Magnetic moments of Li2Mn3TaO8 (R-3m)

The starting structure is that of Li2V3NbO8 (R-3m), with V replaced by Mn, and Nb replaced by Ta.

Method
VASP relaxed the atoms and the lattice in PBE+U, with PBE PAW potentials (Li_sv, O, Mn_pv, Ta_pv), a 520 eV cutoff, Gaussian smearing of 0.05 eV, U = 3.9 eV on Mn d and 4×4×4 k-points along the computed cell's own vectors. r2SCAN was run once at that geometry, with no U, from the same starting spins. The spins are collinear and spin–orbit coupling is left out, so no moment has an orbital part. An atom's moment is the part within a sphere round it, so the atoms' moments needn't add up to the cell's. In a test, such moments on V to Ni lay typically 0.2 to 0.4 μB from measured ordered moments. In a test, a search of spin orders like the one below ended with antiparallel spins for three in four known antiferromagnets, and with parallel ones for seven in eight ferromagnets.

Computing times, on virtual CPUs of a shared Intel Xeon server
Method | k-points | Work | Runs | Total CPU time
PBE+U (VASP) | 4×4×4 | 1 cell of 28 atoms, relaxed | 6 | 1.9 h
r2SCAN (VASP) | 4×4×4 | 1 cell of 28 atoms, fixed geometry | 1 | 66 min
A total includes any relaxation, mostly from another method's geometry, and further runs for band edges, spin states, other properties or references, whose cells and meshes can differ.

A machine-learned potential finds that the relaxed structure, once disturbed, distorts and gains about 32 meV per atom or more. The PBE+U formation energy is against the pure elements, each relaxed by the same method but with no U on Mn. It includes the fitted corrections of Wang et al. (2021) that the Materials Project uses: −0.687 eV for each O and −1.668 eV for each Mn. In a test on known compounds, such values lay typically 0.05 eV per atom from measured enthalpies, and over 0.18 in one case of ten. It doesn't show whether the crystal is stable against other compounds.

Structure
The crystal is trigonal (R-3m). Its 28-atom cell in extended XYZ format, in Å:
28
Lattice="-3.0033 -5.2019 0 -3.0033 5.2019 0 0 -3.4679 -10.1832" pbc="T T T"
Li -3.003 -1.734 -6.988
Li -3.003 1.734 -8.287
Li -3.003 -5.202 -1.896
Li -3.003 -1.734 -3.196
O -3.003 -1.734 -9.281
O -3.003 1.734 -5.994
O -3.003 3.326 -1.317
O -4.382 0.938 -1.317
O -1.624 0.938 -1.317
O -1.379 -2.672 -3.775
O -4.628 -2.672 -3.775
O -3.003 0.142 -3.775
O -3.003 -5.202 -4.189
O -3.003 -1.734 -0.902
O -3.003 -3.61 -6.408
O -1.379 -0.796 -6.408
O -4.628 -0.796 -6.408
O -4.382 -4.406 -8.867
O -1.624 -4.406 -8.867
O -3.003 -6.794 -8.867
Mn -1.502 0.867 -5.092
Mn -1.502 -4.335 -5.092
Mn 0 -1.734 -5.092
Mn -1.502 -2.601 0
Mn -1.502 2.601 0
Mn -3.003 0 0
Ta -3.003 1.734 -2.546
Ta -3.003 -5.202 -7.637

Spin moments in μB, in the same order of atoms:
PBE+U: 0.00 0.00 0.00 0.00 0.15 −0.15 −0.06 −0.06 −0.06 0.06 0.06 0.06 −0.15 0.15 0.06 0.06 0.06 −0.06 −0.06 −0.06 3.88 3.88 3.88 −3.88 −3.88 −3.88 0.00 0.00
r2SCAN: 0.00 0.00 0.00 0.00 0.10 −0.10 −0.10 −0.10 −0.10 0.10 0.10 0.10 −0.10 0.10 0.10 0.10 0.10 −0.10 −0.10 −0.10 3.75 3.75 3.75 −3.75 −3.75 −3.75 0.00 0.00

Results
Net spin moment of the 28-atom cell: PBE+U gives 0.00 μB, r2SCAN gives 0.00 μB
Formation energy: PBE+U gives −2.397 eV/atom
Volume: PBE+U gives 11.36 Å³ per atom

In PBE+U the state given has antiparallel spins that cancel, and a gap at the computed k-points. Its spins started with sizes of 5 μB on Mn. The cell was doubled to hold this order. The crystal was first relaxed from a start with parallel spins, and two other patterns of signs were then tried at that geometry. The lower lay 4 meV per atom of Mn below the first state, so it was relaxed in its turn and is the one given. The first had parallel spins, with a net moment of 24.00 μB for this cell. So small a difference leaves the true order open. The relaxation kept the symmetry of the atoms and their starting spins. Any distortions of under 0.02 Å were then averaged out.